Relaxed structures: YF3

In YF3 at 12 GPa, every Y atom was replaced by Sc, In or La. Each began in the structure of YF3, and the atoms and the lattice relaxed at 12 GPa within its symmetry.

InF3 (P-3m1), at 12 GPa, relaxed in PBEsol (VASP):
{"group": "P-3m1", "cell": {"a": 3.649, "c": 4.057}, "sites": [["F", "1a", 0, 0, 0], ["F", "2d", "1/3", "2/3", 0.6444], ["In", "1b", 0, 0, 0.5]]}
